Relaxed structures from a DFT study of C on O's site in MgAl2O4 (Fd-3m)

They can include metastable forms and reference structures, such as a clean host or a free molecule. Learned potentials proposed many of the starting structures, and made any amorphous part.

A periodic cell (Al52CMg26O103, charge -1, atomic moments summing to 0.6 μB), relaxed in r2SCAN:
182
Lattice="12.1271 4.0424 0 4.0424 0 12.1271 0 -12.1271 4.0424" pbc="T T T"
Mg 9.087 1.009 1
O 1.905 -2.11 1.907
O 9.996 -2.124 1.899
O 4.223 0.063 1.888
O 12.233 0.126 1.901
Al 2.026 -4.013 2.012
Al 8.092 -2.019 2.021
Al 6.083 -0.002 2.009
Al 12.112 2.025 2.023
O 3.939 -4.129 2.125
O 6.198 -1.918 2.132
O 7.988 -0.111 2.135
O 10.192 2.121 2.132
Mg 7.077 -5.038 3.027
Mg 3.023 -0.952 3.014
Mg 11.096 -0.98 3.014
O 6.187 -8.185 3.926
O 3.933 -5.924 3.924
O 11.982 -5.935 3.89
O 2.132 -4.121 3.922
O 10.199 -4.137 3.907
O 7.985 -1.909 3.937
O 6.185 -0.11 3.935
O 11.991 2.119 3.938
Al 8.087 -8.076 4.036
Al 2.007 -6.024 4.022
Al 10.098 -6.048 4.028
Al 4.043 -4.018 4.035
Al 12.116 -4.009 4.023
Al 6.067 -2.011 4.039
Al 8.082 0.003 4.049
Al 10.088 2.023 4.045
O 4.223 -10.23 4.097
O 9.995 -7.968 4.146
O 1.887 -7.887 4.071
O 8.195 -6.163 4.148
O 5.958 -3.92 4.15
O 4.152 -2.11 4.146
O 12.219 -2.076 4.126
O 1.884 0.036 4.226
O 9.984 0.118 4.159
O 8.181 1.917 4.16
Mg 0.904 -11.151 5.009
Mg 5.071 -7.044 5.035
Mg 9.111 -3.023 5.056
Mg 5.073 1.004 5.074
Mg 13.138 1.028 5.053
O 5.979 -10.219 5.941
O 8.191 -7.967 5.95
O 1.903 -6.151 5.929
O 10.005 -6.168 5.947
O 4.157 -3.925 5.95
O 12.179 -3.852 5.908
Al 2.015 -8.09 5.991
O 5.958 -2.124 5.953
Al 12.121 -1.995 6.044
O 8.186 0.12 5.963
O 9.984 1.916 5.962
Al 4.055 -10.096 6.065
C 2.126 -10.024 6.135
Al 10.092 -8.087 6.068
Al 8.096 -6.053 6.062
Al 6.071 -4.033 6.062
Al 4.044 -2.016 6.062
Al 10.099 0.013 6.072
Al 14.136 4.027 6.087
O 11.976 -8.224 6.183
O 3.998 -8.126 6.192
O 6.189 -5.935 6.17
O 7.984 -4.142 6.168
O 2.138 -1.928 6.196
O 10.204 -1.881 6.174
O 3.937 -0.113 6.186
O 12.013 -0.09 6.175
Mg 11.195 -5.069 7.049
Mg 7.062 -9.085 7.076
Mg 3.037 -5.063 7.063
Mg 7.078 -1.009 7.081
O 3.999 -9.969 8.033
O 2.14 -8.197 7.965
O 10.191 -8.207 7.982
O 7.985 -5.946 7.971
O 6.186 -4.144 7.971
O 3.944 -1.912 7.981
O 12.022 -1.9 7.97
O 10.217 -0.1 7.983
Al 2.014 -10.17 8.069
Al 4.045 -8.086 8.075
Al 12.111 -8.094 8.108
Al 6.07 -6.056 8.086
Al 8.104 -4.042 8.076
Al 10.116 -2.022 8.077
Al 4.047 0.001 8.087
Al 12.131 0.003 8.083
Al 14.16 2.013 8.088
O 5.978 -7.951 8.212
O 4.162 -6.154 8.206
O 10.018 -3.939 8.179
O 8.204 -2.132 8.19
O 5.958 0.118 8.197
O 14.047 0.104 8.193
O 12.246 1.911 8.196
O 12.178 -6.211 8.265
Mg 9.097 -7.066 9.101
Mg 5.06 -3.036 9.094
Mg 13.145 -3.041 9.078
Mg 9.096 1.019 9.107
O 4.16 -7.953 10.006
O 12.218 -7.996 10.04
O 5.964 -6.155 10.005
O 14.029 -6.192 10.008
O 8.202 -3.93 9.987
O 10.002 -2.134 9.986
O 4.151 0.116 9.994
O 12.245 0.113 9.992
O 14.044 1.909 9.993
Al 8.079 -10.095 10.114
Al 6.065 -8.071 10.11
Al 4.049 -6.057 10.105
Al 12.117 -6.077 10.12
Al 10.113 -4.045 10.096
Al 8.089 -2.018 10.1
Al 6.067 0.008 10.107
Al 14.151 -0.003 10.101
Al 12.134 2.028 10.099
O 6.179 -9.986 10.233
O 7.978 -8.184 10.231
O 10.198 -5.949 10.238
O 12.019 -4.15 10.216
O 3.933 -4.145 10.217
O 6.175 -1.908 10.207
O 14.258 -1.91 10.211
O 7.978 -0.114 10.208
O 10.238 2.14 10.198
Mg 3.033 -9.095 11.095
Mg 11.097 -9.107 11.142
Mg 7.083 -5.037 11.123
Mg 11.13 -1.02 11.098
Mg 15.152 3.036 11.106
O 7.977 -9.987 12.028
O 6.173 -8.184 12.025
O 14.263 -8.202 12.029
O 3.934 -5.941 12.017
O 12.009 -5.945 12.023
O 10.214 -4.139 12.017
O 7.977 -1.909 12.003
O 6.169 -0.109 12.005
O 14.257 -0.107 12.012
O 12.031 2.141 12.006
Al 6.065 -10.095 12.137
Al 8.08 -8.077 12.144
Al 10.099 -6.051 12.135
Al 4.042 -4.031 12.122
Al 12.126 -4.034 12.119
Al 6.064 -2.005 12.122
Al 14.151 -2.02 12.118
Al 8.101 0.011 12.128
Al 10.125 2.017 12.116
O 4.151 -10.211 12.232
O 9.988 -7.966 12.25
O 8.191 -6.164 12.248
O 5.954 -3.912 12.229
O 14.039 -3.929 12.222
O 4.145 -2.12 12.231
O 12.242 -2.127 12.231
O 10.038 0.101 12.22
Mg 5.057 -7.058 13.143
Mg 13.133 -7.071 13.124
Mg 9.101 -3.008 13.136
O 5.951 -10.206 14.042
O 9.994 -6.163 14.044
O 12.238 -3.926 14.027
Al 4.033 -10.092 14.135
O 8.185 -7.969 14.056
Al 14.144 -4.037 14.131
O 3.917 -8.179 14.235
Al 10.102 -8.079 14.154
Al 8.08 -6.05 14.153
O 6.174 -5.91 14.236
O 14.242 -5.945 14.235
O 12.023 -8.185 14.252
Mg 7.061 -9.105 15.211

A periodic cell (Al52CMg26O103, charge +1, atomic moments summing to 1.8 μB), relaxed in r2SCAN:
182
Lattice="12.1271 4.0424 0 4.0424 0 12.1271 0 -12.1271 4.0424" pbc="T T T"
Mg 9.098 1.008 1.007
O 1.908 -2.12 1.903
O 9.997 -2.124 1.909
O 4.176 0.126 1.911
O 12.233 0.114 1.9
Al 2.022 -4.029 2.013
Al 8.089 -2.021 2.021
Al 6.095 -0.015 2.016
Al 12.118 2.007 2.031
O 3.93 -4.145 2.127
O 6.177 -1.91 2.128
O 7.987 -0.112 2.132
O 10.207 2.128 2.137
Mg 7.071 -5.047 3.029
Mg 3.025 -0.989 3.024
Mg 11.109 -0.999 3.028
O 6.177 -8.196 3.933
O 3.922 -5.941 3.933
O 11.995 -5.92 3.909
O 2.128 -4.131 3.922
O 10.212 -4.134 3.931
O 7.973 -1.906 3.931
O 6.175 -0.102 3.926
O 12.016 2.133 3.941
Al 8.09 -8.082 4.033
Al 2.014 -6.024 4.022
Al 10.088 -6.042 4.033
Al 4.042 -4.026 4.036
Al 12.121 -4.021 4.035
Al 6.063 -2.015 4.04
Al 8.086 0.003 4.046
O 8.194 -6.172 4.146
O 5.951 -3.925 4.148
O 4.149 -2.114 4.148
O 12.235 -2.112 4.15
Al 10.103 2.022 4.051
O 4.178 -10.209 4.162
O 10.021 -7.965 4.152
O 1.914 -7.943 4.161
O 1.914 0.125 4.179
O 9.994 0.115 4.156
O 8.196 1.914 4.157
Mg 0.77 -11.353 4.809
Mg 5.05 -7.068 5.036
Mg 9.087 -3.025 5.054
Mg 5.053 1.003 5.054
Mg 13.135 1.015 5.057
O 8.2 -7.969 5.943
O 10.001 -6.169 5.95
O 4.154 -3.918 5.946
O 6.01 -10.211 5.95
O 1.909 -6.111 5.951
O 12.246 -3.904 5.954
O 5.952 -2.124 5.951
O 8.187 0.114 5.956
O 9.989 1.917 5.959
C 2.017 -10.106 6.059
Al 4.186 -10.107 6.057
Al 10.091 -8.086 6.075
Al 2.013 -7.935 6.056
Al 8.084 -6.058 6.059
Al 6.062 -4.038 6.057
Al 4.045 -2.013 6.062
Al 12.105 -1.986 6.057
Al 10.095 0.01 6.066
Al 14.144 4.027 6.098
O 3.902 -8.218 6.155
O 11.995 -8.213 6.198
O 6.167 -5.957 6.166
O 7.971 -4.154 6.169
O 2.13 -1.911 6.177
O 10.209 -1.904 6.17
O 3.927 -0.102 6.181
O 12.006 -0.096 6.173
Mg 7.105 -9.082 7.082
Mg 11.133 -5.055 7.069
Mg 3.042 -5.016 7.079
Mg 7.075 -1.012 7.075
O 3.903 -10.009 7.945
O 2.112 -8.219 7.944
O 10.21 -8.19 7.985
O 7.966 -5.962 7.968
O 6.167 -4.159 7.967
O 3.931 -1.911 7.979
O 12.015 -1.908 7.966
O 10.21 -0.111 7.973
Al 4.04 -8.081 8.082
Al 12.121 -8.086 8.098
Al 6.057 -6.066 8.074
Al 8.084 -4.047 8.079
Al 10.102 -2.024 8.081
Al 4.041 -0.004 8.094
Al 12.118 0.005 8.083
Al 14.144 2.017 8.084
Al 2.016 -10.107 8.23
O 5.936 -7.987 8.177
O 4.135 -6.184 8.175
O 12.248 -6.168 8.22
O 9.999 -3.939 8.188
O 8.194 -2.137 8.191
O 5.951 0.111 8.194
O 14.03 0.113 8.192
O 12.231 1.914 8.19
Mg 9.087 -7.07 9.101
Mg 5.058 -3.033 9.09
Mg 13.121 -3.029 9.094
Mg 9.095 1.017 9.087
O 4.132 -7.986 9.979
O 12.237 -7.972 10.009
O 5.941 -6.178 9.984
O 8.193 -3.938 9.989
O 9.998 -2.136 9.99
O 4.157 0.116 10.021
O 12.229 0.108 9.991
O 14.026 1.901 9.984
Al 8.079 -10.103 10.107
Al 6.053 -8.086 10.1
O 14.038 -6.171 10.055
Al 4.033 -6.063 10.097
Al 12.105 -6.065 10.138
Al 10.103 -4.044 10.102
Al 8.091 -2.026 10.1
Al 6.08 -0.004 10.087
Al 14.138 -0.005 10.098
Al 12.123 2.021 10.094
O 6.162 -9.992 10.212
O 7.96 -8.192 10.213
O 10.208 -5.955 10.221
O 3.927 -4.152 10.204
O 12.017 -4.157 10.218
O 6.182 -1.916 10.205
O 14.253 -1.915 10.207
O 7.988 -0.109 10.21
O 10.216 2.135 10.209
Mg 3.041 -9.081 11.149
Mg 11.106 -9.092 11.122
Mg 7.068 -5.057 11.106
Mg 11.114 -1.014 11.11
Mg 15.129 3.009 11.086
O 7.966 -9.991 12.015
O 6.16 -8.192 12.011
O 14.257 -8.2 12.036
O 3.928 -5.952 12.004
O 12.005 -5.95 12.03
O 10.212 -4.152 12.015
O 7.986 -1.912 12.014
O 6.2 -0.13 11.992
O 14.258 -0.107 12.007
O 12.034 2.135 12.007
Al 6.062 -10.102 12.129
Al 8.074 -8.08 12.129
Al 10.094 -6.06 12.134
Al 4.038 -4.037 12.116
Al 12.121 -4.036 12.13
Al 6.077 -2.035 12.115
Al 14.143 -2.017 12.125
Al 8.099 -0.003 12.119
Al 10.138 2.022 12.105
O 4.153 -10.22 12.244
O 9.985 -7.971 12.24
O 8.184 -6.171 12.238
O 5.949 -3.93 12.228
O 14.034 -3.924 12.24
O 4.152 -2.107 12.233
O 12.234 -2.127 12.235
O 10.008 0.116 12.236
Mg 5.052 -7.06 13.131
Mg 13.132 -7.067 13.139
Mg 9.099 -3.032 13.138
O 5.954 -10.214 14.044
O 8.184 -7.972 14.044
O 9.988 -6.17 14.044
O 12.235 -3.926 14.04
Al 4.037 -10.088 14.134
Al 10.1 -8.08 14.147
Al 8.08 -6.058 14.147
Al 14.145 -4.03 14.146
O 14.252 -5.94 14.249
O 3.933 -8.177 14.253
O 12.017 -8.192 14.256
O 6.168 -5.939 14.252
Mg 7.069 -9.096 15.176

A periodic cell (Al52CMg26O103, charge +3, atomic moments summing to 0.6 μB), relaxed in r2SCAN:
182
Lattice="12.1271 4.0424 0 4.0424 0 12.1271 0 -12.1271 4.0424" pbc="T T T"
Mg 9.105 0.996 1.004
O 1.908 -2.145 1.923
O 10.015 -2.139 1.923
O 12.235 0.078 1.92
O 4.152 0.157 1.929
Al 2.018 -4.055 2.024
Al 8.102 -2.02 2.035
Al 6.115 -0.034 2.014
Al 12.116 1.969 2.007
O 6.176 -1.917 2.132
O 8.001 -0.125 2.134
O 10.207 2.11 2.144
O 3.918 -4.174 2.152
Mg 7.068 -5.049 3.031
Mg 3.039 -1.009 3.021
Mg 11.131 -1.046 3.062
O 6.179 -8.22 3.935
O 12.015 -5.972 3.864
O 2.108 -4.182 3.95
O 7.978 -1.91 3.938
O 6.187 -0.11 3.917
O 12.029 2.123 3.934
Al 8.09 -8.096 4.029
Al 2.025 -6.066 4.035
Al 10.09 -6.082 4.008
O 3.911 -5.976 3.968
O 10.26 -4.166 3.972
Al 12.152 -4.107 3.962
Al 6.067 -2.026 4.042
Al 8.102 -0.006 4.044
Al 10.112 2.012 4.045
O 10.009 -7.99 4.128
O 8.189 -6.181 4.133
Al 4.041 -4.047 4.05
O 4.144 -2.129 4.148
O 4.15 -10.204 4.204
O 1.921 -8.008 4.231
O 5.95 -3.936 4.158
O 10.02 0.098 4.173
O 8.219 1.905 4.162
O 12.224 -2.232 4.266
Mg 0.874 -11.259 4.912
Mg 5.09 -7.077 5.035
Mg 9.096 -3.021 5.042
Mg 5.09 0.993 5.05
Mg 13.16 1.032 5.041
O 8.199 -7.981 5.935
O 9.978 -6.216 5.907
O 5.952 -2.122 5.949
O 6.07 -10.224 5.952
Al 10.093 -8.121 6.037
O 1.868 -6.154 6.004
Al 8.069 -6.074 6.04
O 4.146 -3.922 5.951
O 8.204 0.112 5.957
O 10.005 1.934 5.951
Al 4.295 -10.116 6.057
O 3.929 -8.271 6.148
O 12.01 -8.267 6.15
Al 2.146 -7.926 6.097
O 12.401 -4.417 6.088
Al 6.067 -4.032 6.061
Al 4.046 -2.01 6.052
Al 12.122 -1.821 6.085
Al 2.025 -0.002 6.065
Al 10.087 0.035 6.075
O 6.177 -5.953 6.174
O 8.001 -4.153 6.183
O 2.117 -1.876 6.154
O 10.256 -1.93 6.179
O 3.916 -0.079 6.152
O 12.013 -0.029 6.18
C 12.987 -5.673 6.462
Mg 7.144 -9.086 7.093
Mg 3.052 -5.007 7.103
Mg 10.804 -5.039 7.088
Mg 7.076 -1.007 7.072
O 12.387 -6.053 7.724
O 3.927 -10.021 7.899
O 12.031 -1.913 7.948
O 2.2 -8.19 7.979
O 10.252 -8.157 7.956
Al 12.146 -8.152 8.017
O 8.003 -5.947 7.969
O 6.171 -4.147 7.971
O 3.922 -1.897 7.954
O 10.223 -0.104 7.973
Al 4.099 -8.06 8.107
Al 6.085 -6.054 8.082
Al 8.055 -4.017 8.106
Al 10.096 -1.992 8.108
Al 4.047 0.003 8.074
Al 12.121 0.046 8.108
Al 14.144 2.035 8.079
O 1.919 -11.941 8.165
Al 2.143 -10.074 8.242
O 5.965 -7.987 8.173
O 4.163 -6.185 8.166
O 9.971 -3.882 8.248
O 8.193 -2.112 8.206
O 5.953 0.112 8.184
O 14.024 0.127 8.181
O 12.233 1.945 8.182
Mg 9.101 -7.081 9.11
Mg 5.053 -3.011 9.089
Mg 13.134 -3.023 9.104
Mg 9.093 1.014 9.091
O 12.222 -7.861 9.9
O 4.16 -7.994 9.979
O 5.956 -6.182 9.979
O 13.993 -6.122 10.016
O 8.191 -3.925 10.014
O 10.008 -2.117 10.014
O 4.15 0.101 9.988
O 12.237 0.115 9.988
O 14.038 1.914 9.975
Al 8.09 -10.1 10.109
Al 6.08 -8.086 10.109
Al 4.048 -6.057 10.097
Al 10.094 -4.019 10.141
Al 8.087 -2.011 10.122
Al 6.072 -0.005 10.09
Al 14.153 0.005 10.1
Al 12.135 2.03 10.096
O 6.178 -9.992 10.202
O 7.979 -8.192 10.213
O 10.254 -5.946 10.204
O 3.938 -4.154 10.196
O 12.031 -4.177 10.221
O 6.18 -1.909 10.222
O 14.265 -1.912 10.201
O 7.981 -0.099 10.227
O 10.216 2.125 10.213
Al 12.12 -6.041 10.315
Mg 11.125 -9.056 11.09
Mg 7.066 -5.058 11.113
Mg 11.127 -0.998 11.128
Mg 15.162 2.999 11.096
Mg 3.05 -9.061 11.156
O 7.98 -9.995 12.012
O 6.175 -8.2 12.008
O 14.239 -8.17 11.993
O 3.936 -5.963 11.998
O 10.218 -4.153 12.033
O 7.979 -1.908 12.037
O 6.195 -0.117 12.019
O 14.267 -0.114 12.006
O 12.039 2.12 12
Al 6.075 -10.109 12.12
Al 8.085 -8.089 12.128
O 12.007 -5.946 12.107
Al 4.047 -4.057 12.116
Al 6.073 -2.044 12.13
Al 14.155 -2.014 12.126
Al 8.092 -0.004 12.128
Al 10.155 2.006 12.096
O 4.156 -10.219 12.224
O 10 -7.958 12.233
O 8.184 -6.174 12.245
Al 10.074 -6.054 12.171
O 5.954 -3.95 12.246
Al 12.122 -4.011 12.173
O 14.029 -3.925 12.243
O 4.158 -2.146 12.236
O 12.244 -2.126 12.246
O 9.997 0.114 12.247
Mg 5.064 -7.07 13.109
Mg 13.149 -7.09 13.181
Mg 9.083 -3.044 13.157
O 5.955 -10.219 14.035
O 8.191 -7.982 14.042
Al 4.042 -10.122 14.108
Al 10.104 -8.091 14.147
O 9.975 -6.177 14.064
Al 14.153 -4.035 14.148
O 12.246 -3.921 14.065
O 3.951 -8.188 14.238
Al 8.074 -6.078 14.163
O 14.259 -5.933 14.244
O 12.009 -8.199 14.26
O 6.152 -5.982 14.286
Mg 7.083 -9.109 15.159

A periodic cell (Al52CMg26O103, atomic moments summing to 1.1 μB), relaxed in r2SCAN:
182
Lattice="12.1271 4.0424 0 4.0424 0 12.1271 0 -12.1271 4.0424" pbc="T T T"
Mg 9.084 1.002 1.005
O 1.903 -2.131 1.901
O 9.99 -2.126 1.907
O 4.168 0.114 1.916
O 12.229 0.105 1.905
Al 2.018 -4.038 2.015
Al 8.081 -2.022 2.02
Al 6.07 -0.006 2.018
Al 12.11 2.004 2.022
O 3.929 -4.151 2.126
O 6.172 -1.914 2.129
O 7.973 -0.114 2.131
O 10.191 2.111 2.137
Mg 7.069 -5.05 3.024
Mg 3.015 -0.991 3.015
Mg 11.109 -1.012 3.031
O 6.174 -8.2 3.93
O 3.929 -5.947 3.931
O 11.964 -5.95 3.877
O 2.126 -4.145 3.925
O 10.207 -4.146 3.922
O 7.972 -1.912 3.932
O 6.174 -0.11 3.931
O 12.009 2.126 3.934
Al 8.082 -8.089 4.034
Al 2.017 -6.05 4.034
Al 10.085 -6.059 4.022
Al 4.038 -4.035 4.035
Al 12.129 -4.049 4.041
Al 6.059 -2.019 4.037
Al 8.083 -0.002 4.043
Al 10.1 2.018 4.048
O 9.996 -7.982 4.139
O 8.186 -6.177 4.142
O 5.95 -3.93 4.146
O 4.145 -2.123 4.143
O 12.236 -2.126 4.149
O 4.168 -10.213 4.159
O 1.916 -7.953 4.158
O 1.916 0.115 4.17
O 9.992 0.106 4.156
O 8.19 1.91 4.16
Mg 0.838 -11.281 4.877
Mg 5.063 -7.063 5.039
Mg 9.096 -3.03 5.049
Mg 13.133 1.012 5.049
Mg 5.065 0.999 5.069
O 8.188 -7.977 5.946
O 9.995 -6.179 5.941
O 4.152 -3.929 5.947
O 5.95 -2.13 5.948
O 5.976 -10.214 5.956
O 1.915 -6.146 5.955
O 12.245 -3.912 5.954
O 8.19 0.108 5.955
O 9.99 1.908 5.958
C 2.01 -10.129 6.052
Al 4.1 -10.086 6.091
Al 10.086 -8.098 6.064
Al 2.043 -8.02 6.083
Al 8.087 -6.064 6.056
Al 6.064 -4.041 6.057
Al 4.038 -2.021 6.056
Al 12.121 -2.01 6.057
Al 10.101 0 6.064
Al 14.142 4.035 6.07
O 3.955 -8.171 6.189
O 11.967 -8.242 6.173
O 6.177 -5.951 6.169
O 7.976 -4.154 6.165
O 2.127 -1.916 6.171
O 10.214 -1.909 6.168
O 3.927 -0.113 6.176
O 12.013 -0.106 6.169
Mg 7.084 -9.09 7.084
Mg 11.141 -5.069 7.054
Mg 3.042 -5.04 7.079
Mg 7.076 -1.019 7.072
O 3.964 -9.975 8.006
O 2.148 -8.171 7.995
O 10.205 -8.199 7.977
O 7.979 -5.955 7.967
O 6.178 -4.153 7.966
O 3.927 -1.917 7.971
O 12.018 -1.91 7.969
O 10.213 -0.113 7.972
Al 2.048 -10.085 8.143
Al 4.059 -8.068 8.1
Al 12.128 -8.08 8.074
Al 6.071 -6.058 8.084
Al 8.093 -4.046 8.075
Al 10.109 -2.028 8.077
Al 4.037 -0.007 8.082
Al 12.121 -0.002 8.079
Al 14.142 2.015 8.077
O 5.964 -7.966 8.201
O 4.16 -6.163 8.199
O 12.243 -6.169 8.211
O 10.006 -3.943 8.183
O 8.202 -2.138 8.184
O 5.95 0.104 8.186
O 14.033 0.107 8.191
O 12.23 1.908 8.188
Mg 9.092 -7.074 9.096
Mg 5.051 -3.042 9.082
Mg 13.125 -3.023 9.104
Mg 9.094 1.008 9.091
O 4.157 -7.964 10.004
O 12.233 -7.976 9.999
O 5.957 -6.168 9.997
O 14.04 -6.171 10.02
O 8.2 -3.941 9.987
O 10.003 -2.139 9.987
O 4.143 0.1 9.995
O 12.229 0.105 9.99
O 14.024 1.9 9.983
Al 8.082 -10.106 10.111
Al 6.068 -8.08 10.112
Al 4.044 -6.057 10.109
Al 12.118 -6.068 10.113
Al 10.107 -4.049 10.098
Al 8.093 -2.029 10.097
Al 6.067 -0.017 10.085
Al 14.141 -0.005 10.101
Al 12.118 2.017 10.097
O 6.173 -9.994 10.222
O 7.975 -8.194 10.221
O 10.21 -5.957 10.217
O 12.016 -4.157 10.217
O 3.927 -4.15 10.212
O 6.183 -1.935 10.19
O 14.257 -1.91 10.214
O 7.981 -0.118 10.206
O 10.212 2.128 10.211
Mg 3.036 -9.083 11.126
Mg 11.109 -9.095 11.114
Mg 7.08 -5.052 11.115
Mg 11.109 -1.014 11.112
Mg 15.134 3.008 11.091
O 7.971 -9.998 12.02
O 6.17 -8.196 12.021
O 14.252 -8.202 12.018
O 12.007 -5.955 12.017
O 3.928 -5.949 12.016
O 10.211 -4.154 12.015
O 7.979 -1.921 12.008
O 6.175 -0.16 11.965
O 14.252 -0.109 12.011
O 12.016 2.127 12.008
Al 6.062 -10.108 12.13
Al 8.079 -8.088 12.134
Al 10.098 -6.065 12.128
Al 4.035 -4.042 12.122
Al 12.121 -4.042 12.126
Al 6.066 -2.04 12.108
Al 14.143 -2.018 12.125
Al 8.075 0.002 12.128
Al 10.111 2.016 12.12
O 4.148 -10.221 12.231
O 9.99 -7.978 12.239
O 8.189 -6.177 12.24
O 5.948 -3.937 12.23
O 14.033 -3.925 12.232
O 4.142 -2.128 12.226
O 12.231 -2.129 12.234
O 9.998 0.109 12.236
Mg 5.052 -7.068 13.136
Mg 13.124 -7.08 13.127
Mg 9.095 -3.032 13.136
O 5.947 -10.224 14.038
O 8.185 -7.98 14.046
O 9.989 -6.177 14.041
O 12.23 -3.929 14.034
Al 4.025 -10.103 14.127
Al 10.098 -8.089 14.148
Al 8.079 -6.065 14.15
Al 14.142 -4.035 14.141
O 3.926 -8.188 14.246
O 14.233 -5.944 14.23
O 12.012 -8.199 14.253
O 6.17 -5.946 14.254
Mg 7.057 -9.111 15.181

A periodic cell (Al52CMg26O103, charge +4), relaxed in r2SCAN:
182
Lattice="12.1271 4.0424 0 4.0424 0 12.1271 0 -12.1271 4.0424" pbc="T T T"
Mg 9.13 1.022 0.999
O 1.858 -2.134 1.875
O 10.002 -2.149 1.915
O 12.209 0.105 1.898
Al 1.971 -4.043 1.993
Al 8.132 -2.059 2.027
Al 6.263 0 2.047
Al 12.102 2.009 2.014
O 3.928 -3.987 2.133
O 6.005 -1.853 2.142
O 8.041 -0.146 2.122
O 3.691 0.205 2.14
O 10.2 2.138 2.144
Mg 3.632 -1.781 2.452
Mg 11.102 -1.008 3.032
Mg 7.067 -5.05 3.053
O 2.102 0.055 3.697
O 3.928 -5.911 3.905
O 2.128 -4.114 3.91
O 7.948 -1.917 3.91
O 6.175 -0.085 3.91
O 12.02 2.164 3.923
O 6.127 -8.214 3.972
Al 2.006 -5.985 4.005
O 12.028 -5.918 3.959
O 10.219 -4.137 3.952
Al 12.121 -4.017 4.046
Al 10.091 2.016 4.046
Al 8.065 -8.075 4.059
Al 10.089 -6.046 4.06
Al 4.052 -4.039 4.094
Al 6.07 -2.022 4.1
Al 8.112 -0.005 4.078
O 9.982 -7.967 4.154
O 1.933 -7.945 4.2
O 8.179 -6.171 4.164
O 5.958 -3.924 4.172
O 4.171 -2.129 4.217
O 12.245 -2.112 4.152
O 9.997 0.112 4.161
O 8.189 1.899 4.154
O 4.088 -10.223 4.259
Mg 0.894 -11.222 4.953
Mg 5.05 -7.008 5.034
Mg 13.149 1.051 5.046
Mg 9.081 -3.024 5.061
Mg 5.034 0.999 5.058
O 1.908 -6.019 5.942
O 5.97 -10.259 6.011
O 8.177 -7.965 5.955
Al 2.005 -7.785 6.048
O 9.992 -6.168 5.964
O 4.16 -3.914 5.98
O 12.29 -3.916 5.97
O 5.961 -2.107 5.983
O 8.187 0.114 5.959
O 9.985 1.933 5.95
Al 4.226 -9.943 6.072
O 3.842 -8.183 6.139
Al 10.065 -8.083 6.051
Al 8.076 -6.046 6.072
Al 6.071 -4.024 6.091
Al 4.044 -2.007 6.091
Al 12.087 -1.94 6.05
Al 10.098 0.027 6.074
O 11.968 -8.191 6.167
O 6.159 -5.94 6.187
O 7.974 -4.142 6.189
O 2.122 -1.881 6.21
O 10.209 -1.897 6.168
O 3.897 -0.087 6.199
O 12.001 -0.06 6.173
Al 14.162 4.015 6.282
C 2.512 -11.484 6.682
Mg 7.116 -9.068 7.112
Mg 3.036 -4.963 7.12
Mg 11.122 -5.042 7.063
Mg 7.09 -1.005 7.099
O 3.86 -9.947 7.922
O 2.087 -8.165 7.89
O 10.183 -8.18 7.978
Al 12.023 -8.095 8.037
O 7.961 -5.95 7.982
O 6.173 -4.143 7.996
O 3.925 -1.9 8.004
O 12.006 -1.885 7.957
O 10.203 -0.105 7.975
Al 4.05 -8.006 8.106
O 12.346 -6.205 8.134
Al 6.061 -6.041 8.088
Al 8.086 -4.044 8.091
Al 10.104 -2.012 8.084
Al 4.062 -0.003 8.138
Al 12.102 0.028 8.095
Al 14.139 2.006 8.144
O 5.913 -7.98 8.166
O 4.122 -6.161 8.182
O 10.012 -3.934 8.199
O 8.207 -2.137 8.207
O 5.956 0.11 8.207
O 14.006 0.128 8.225
O 12.217 1.936 8.215
Al 2.009 -9.913 8.271
Mg 9.058 -7.073 9.099
Mg 5.056 -3.026 9.117
Mg 13.098 -2.971 9.1
Mg 9.089 1.027 9.062
O 12.342 -8.001 9.901
O 4.103 -7.985 9.971
O 5.923 -6.19 9.983
O 14.093 -6.238 10.007
O 8.215 -3.939 10.026
O 10.001 -2.143 10.032
O 4.165 0.114 10.035
O 12.197 0.116 10.016
O 14.004 1.906 10.03
Al 8.069 -10.098 10.108
Al 6.045 -8.087 10.111
Al 12.118 -6.092 10.125
Al 4.022 -6.047 10.115
Al 10.13 -4.068 10.076
Al 8.098 -2.042 10.086
Al 6.057 0.002 10.087
Al 14.119 -0.002 10.126
Al 12.103 2.019 10.119
O 6.143 -9.992 10.207
O 7.946 -8.191 10.209
O 10.255 -6.003 10.18
O 12.071 -4.205 10.178
O 3.912 -4.149 10.211
O 6.213 -1.919 10.235
O 14.24 -1.913 10.219
O 7.997 -0.12 10.207
O 10.167 2.116 10.252
Mg 11.129 -9.086 11.092
Mg 7.051 -5.071 11.1
Mg 11.089 -0.989 11.149
Mg 15.127 3.033 11.11
Mg 3.059 -9.088 11.176
O 7.956 -9.985 12.011
O 6.154 -8.188 12.015
O 3.919 -5.962 12.012
O 12.051 -6.01 12
O 10.286 -4.223 11.956
O 6.173 -0.099 11.989
O 14.243 -0.125 12.019
Al 8.037 0.03 12.021
O 11.981 2.113 12.048
Al 6.06 -10.096 12.133
O 14.253 -8.193 12.124
Al 8.069 -8.08 12.121
Al 10.121 -6.104 12.116
Al 12.162 -4.073 12.116
Al 4.019 -4.049 12.114
Al 6.014 -2.042 12.105
Al 14.143 -2.026 12.13
O 9.993 -7.987 12.234
O 8.205 -6.153 12.231
O 5.936 -3.939 12.216
O 14.035 -3.94 12.249
O 4.124 -2.125 12.223
O 7.962 -1.854 12.183
O 4.157 -10.225 12.267
O 12.205 -2.147 12.251
O 9.892 0.108 12.351
Mg 9.22 -3.126 13.005
Mg 5.051 -7.058 13.137
Mg 13.118 -7.069 13.226
O 8.185 -7.96 14.04
O 9.991 -6.159 14.037
O 12.217 -3.941 14.036
O 5.969 -10.215 14.056
Al 8.092 -6.048 14.13
Al 4.053 -10.091 14.166
Al 10.081 -8.084 14.154
O 6.193 -5.921 14.239
Al 14.16 -4.044 14.166
O 3.95 -8.183 14.275
O 11.973 -8.204 14.295
O 14.269 -5.94 14.287
Mg 7.064 -9.066 15.162
Al 10.116 -10.097 16.159
